Relaxed structures: NbRu2Co

In NbRu2Co, every Nb atom was replaced by Mo, Ta or W. Each began in the structure of NbRu2Co, and the atoms and the lattice relaxed within its symmetry.

NbRu2Co (P4/mmm), relaxed in PBE (VASP):
{"group": "P4/mmm", "cell": {"a": 3.815, "c": 3.811}, "sites": [["Co", "1c", 0.5, 0.5, 0], ["Nb", "1a", 0, 0, 0], ["Ru", "2e", 0, 0.5, 0.5]]}

NbRu2Co (P4/mmm), relaxed in r2SCAN (GPAW):
{"group": "P4/mmm", "cell": {"a": 3.803, "c": 3.784}, "sites": [["Co", "1c", 0.5, 0.5, 0], ["Nb", "1a", 0, 0, 0], ["Ru", "2e", 0, 0.5, 0.5]]}

MoRu2Co (P4/mmm), relaxed in PBEsol (GPAW):
{"group": "P4/mmm", "cell": {"a": 3.741, "c": 3.705}, "sites": [["Co", "1c", 0.5, 0.5, 0], ["Mo", "1a", 0, 0, 0], ["Ru", "2e", 0, 0.5, 0.5]]}

TaRu2Co (P4/mmm), relaxed in PBE (VASP):
{"group": "P4/mmm", "cell": {"a": 3.818, "c": 3.82}, "sites": [["Co", "1c", 0.5, 0.5, 0], ["Ru", "2e", 0, 0.5, 0.5], ["Ta", "1a", 0, 0, 0]]}

WRu2Co (P4/mmm), relaxed in PBE (VASP):
{"group": "P4/mmm", "cell": {"a": 3.791, "c": 3.754}, "sites": [["Co", "1c", 0.5, 0.5, 0], ["Ru", "2e", 0, 0.5, 0.5], ["W", "1a", 0, 0, 0]]}

WRu2Co (P4/mmm), relaxed in r2SCAN (GPAW):
{"group": "P4/mmm", "cell": {"a": 3.774, "c": 3.727}, "sites": [["Co", "1c", 0.5, 0.5, 0], ["Ru", "2e", 0, 0.5, 0.5], ["W", "1a", 0, 0, 0]]}

MoRu2Co (P4/mmm), held on the lattice of NbRu2Co, spin-polarized, relaxed in PBE (VASP):
{"group": "P4/mmm", "cell": {"a": 3.815, "c": 3.811}, "sites": [["Co", "1c", 0.5, 0.5, 0], ["Mo", "1a", 0, 0, 0], ["Ru", "2e", 0, 0.5, 0.5]]}

MoRu2Co (P4/mmm), held on the lattice of NbRu2Co, spin-polarized, relaxed in PBEsol (GPAW):
{"group": "P4/mmm", "cell": {"a": 3.771, "c": 3.771}, "sites": [["Co", "1c", 0.5, 0.5, 0], ["Mo", "1a", 0, 0, 0], ["Ru", "2e", 0, 0.5, 0.5]]}
